Relaxed structures: Ti2Si5C7

Biaxial strain was applied to Ti2Si5C7 in the (0001) plane. Positive strain is tensile. Indices refer to the conventional cell of the ordered crystal (R3m). The atoms and the rest of the lattice relaxed, so that the only stress is the imposed one.

Ti2Si5C7 (R3m), relaxed in r2SCAN (VASP):
{"group": "R3m", "cell": {"a": 3.141, "c": 54.611}, "sites": [["C", "3a", 0, 0, 0.154], ["C", "3a", 0, 0, 0.2516], ["C", "3a", 0, 0, 0.3889], ["C", "3a", 0, 0, 0.5397], ["C", "3a", 0, 0, 0.6767], ["C", "3a", 0, 0, 0.7752], ["C", "3a", 0, 0, 0.9642], ["Si", "3a", 0, 0, 0.2864], ["Si", "3a", 0, 0, 0.5737], ["Si", "3a", 0, 0, 0.7117], ["Si", "3a", 0, 0, 0.8099], ["Si", "3a", 0, 0, 0.999], ["Ti", "3a", 0, 0, 0.1921], ["Ti", "3a", 0, 0, 0.4269]]}

Ti2Si5C7 (R3m), relaxed in PBEsol (VASP):
{"group": "R3m", "cell": {"a": 3.136, "c": 54.508}, "sites": [["C", "3a", 0, 0, 0.1541], ["C", "3a", 0, 0, 0.2515], ["C", "3a", 0, 0, 0.3891], ["C", "3a", 0, 0, 0.5394], ["C", "3a", 0, 0, 0.6768], ["C", "3a", 0, 0, 0.7752], ["C", "3a", 0, 0, 0.9642], ["Si", "3a", 0, 0, 0.2864], ["Si", "3a", 0, 0, 0.5736], ["Si", "3a", 0, 0, 0.7119], ["Si", "3a", 0, 0, 0.81], ["Si", "3a", 0, 0, 0.9991], ["Ti", "3a", 0, 0, 0.192], ["Ti", "3a", 0, 0, 0.4269]]}

Ti2Si5C7 (R3m), -0.75% biaxial strain in the (0001) plane, relaxed in r2SCAN (VASP):
{"group": "R3m", "cell": {"a": 3.118, "c": 54.773}, "sites": [["C", "3a", 0, 0, 0.154], ["C", "3a", 0, 0, 0.2517], ["C", "3a", 0, 0, 0.3888], ["C", "3a", 0, 0, 0.5398], ["C", "3a", 0, 0, 0.6767], ["C", "3a", 0, 0, 0.7753], ["C", "3a", 0, 0, 0.9642], ["Si", "3a", 0, 0, 0.2864], ["Si", "3a", 0, 0, 0.5738], ["Si", "3a", 0, 0, 0.7115], ["Si", "3a", 0, 0, 0.8099], ["Si", "3a", 0, 0, 0.9989], ["Ti", "3a", 0, 0, 0.192], ["Ti", "3a", 0, 0, 0.4268]]}

Ti2Si5C7 (R3m), -0.75% biaxial strain in the (0001) plane, relaxed in PBEsol (VASP):
{"group": "R3m", "cell": {"a": 3.113, "c": 54.69}, "sites": [["C", "3a", 0, 0, 0.1541], ["C", "3a", 0, 0, 0.2516], ["C", "3a", 0, 0, 0.389], ["C", "3a", 0, 0, 0.5396], ["C", "3a", 0, 0, 0.6768], ["C", "3a", 0, 0, 0.7752], ["C", "3a", 0, 0, 0.9642], ["Si", "3a", 0, 0, 0.2864], ["Si", "3a", 0, 0, 0.5736], ["Si", "3a", 0, 0, 0.7117], ["Si", "3a", 0, 0, 0.8099], ["Si", "3a", 0, 0, 0.999], ["Ti", "3a", 0, 0, 0.1919], ["Ti", "3a", 0, 0, 0.4268]]}

Ti2Si5C7 (R3m), -1.5% biaxial strain in the (0001) plane, relaxed in r2SCAN (VASP):
{"group": "R3m", "cell": {"a": 3.094, "c": 54.933}, "sites": [["C", "3a", 0, 0, 0.154], ["C", "3a", 0, 0, 0.2519], ["C", "3a", 0, 0, 0.3888], ["C", "3a", 0, 0, 0.54], ["C", "3a", 0, 0, 0.6767], ["C", "3a", 0, 0, 0.7754], ["C", "3a", 0, 0, 0.9643], ["Si", "3a", 0, 0, 0.2865], ["Si", "3a", 0, 0, 0.5739], ["Si", "3a", 0, 0, 0.7114], ["Si", "3a", 0, 0, 0.8098], ["Si", "3a", 0, 0, 0.9989], ["Ti", "3a", 0, 0, 0.1919], ["Ti", "3a", 0, 0, 0.4266]]}

Ti2Si5C7 (R3m), -1.5% biaxial strain in the (0001) plane, relaxed in PBEsol (VASP):
{"group": "R3m", "cell": {"a": 3.089, "c": 54.869}, "sites": [["C", "3a", 0, 0, 0.0357], ["C", "3a", 0, 0, 0.2247], ["C", "3a", 0, 0, 0.3232], ["C", "3a", 0, 0, 0.4602], ["C", "3a", 0, 0, 0.611], ["C", "3a", 0, 0, 0.7482], ["C", "3a", 0, 0, 0.8459], ["Si", "3a", 0, 0, 0.0011], ["Si", "3a", 0, 0, 0.1901], ["Si", "3a", 0, 0, 0.2884], ["Si", "3a", 0, 0, 0.4263], ["Si", "3a", 0, 0, 0.7136], ["Ti", "3a", 0, 0, 0.5734], ["Ti", "3a", 0, 0, 0.8082]]}

Ti2Si5C7 (R3m), -2.25% biaxial strain in the (0001) plane, relaxed in r2SCAN (VASP):
{"group": "R3m", "cell": {"a": 3.071, "c": 55.093}, "sites": [["C", "3a", 0, 0, 0.154], ["C", "3a", 0, 0, 0.252], ["C", "3a", 0, 0, 0.3888], ["C", "3a", 0, 0, 0.5402], ["C", "3a", 0, 0, 0.6767], ["C", "3a", 0, 0, 0.7754], ["C", "3a", 0, 0, 0.9644], ["Si", "3a", 0, 0, 0.2865], ["Si", "3a", 0, 0, 0.574], ["Si", "3a", 0, 0, 0.7113], ["Si", "3a", 0, 0, 0.8098], ["Si", "3a", 0, 0, 0.9988], ["Ti", "3a", 0, 0, 0.1918], ["Ti", "3a", 0, 0, 0.4265]]}

Ti2Si5C7 (R3m), -2.25% biaxial strain in the (0001) plane, relaxed in PBEsol (VASP):
{"group": "R3m", "cell": {"a": 3.066, "c": 55.047}, "sites": [["C", "3a", 0, 0, 0.1541], ["C", "3a", 0, 0, 0.2519], ["C", "3a", 0, 0, 0.389], ["C", "3a", 0, 0, 0.54], ["C", "3a", 0, 0, 0.6768], ["C", "3a", 0, 0, 0.7754], ["C", "3a", 0, 0, 0.9644], ["Si", "3a", 0, 0, 0.2864], ["Si", "3a", 0, 0, 0.5738], ["Si", "3a", 0, 0, 0.7115], ["Si", "3a", 0, 0, 0.8098], ["Si", "3a", 0, 0, 0.9989], ["Ti", "3a", 0, 0, 0.1917], ["Ti", "3a", 0, 0, 0.4265]]}

Ti2Si5C7 (R3m), -2.25% biaxial strain in the (0001) plane, other dimensions held, relaxed in r2SCAN (VASP):
{"group": "R3m", "cell": {"a": 3.071, "c": 54.611}, "sites": [["C", "3a", 0, 0, 0.154], ["C", "3a", 0, 0, 0.2519], ["C", "3a", 0, 0, 0.3888], ["C", "3a", 0, 0, 0.5401], ["C", "3a", 0, 0, 0.6767], ["C", "3a", 0, 0, 0.7754], ["C", "3a", 0, 0, 0.9643], ["Si", "3a", 0, 0, 0.2865], ["Si", "3a", 0, 0, 0.5739], ["Si", "3a", 0, 0, 0.7114], ["Si", "3a", 0, 0, 0.8098], ["Si", "3a", 0, 0, 0.9989], ["Ti", "3a", 0, 0, 0.1918], ["Ti", "3a", 0, 0, 0.4266]]}

Ti2Si5C7 (R3m), -2.25% biaxial strain in the (0001) plane, other dimensions held, relaxed in PBEsol (VASP):
{"group": "R3m", "cell": {"a": 3.066, "c": 54.507}, "sites": [["C", "3a", 0, 0, 0.1541], ["C", "3a", 0, 0, 0.2518], ["C", "3a", 0, 0, 0.389], ["C", "3a", 0, 0, 0.5398], ["C", "3a", 0, 0, 0.6768], ["C", "3a", 0, 0, 0.7753], ["C", "3a", 0, 0, 0.9643], ["Si", "3a", 0, 0, 0.2864], ["Si", "3a", 0, 0, 0.5737], ["Si", "3a", 0, 0, 0.7116], ["Si", "3a", 0, 0, 0.8099], ["Si", "3a", 0, 0, 0.999], ["Ti", "3a", 0, 0, 0.1917], ["Ti", "3a", 0, 0, 0.4265]]}
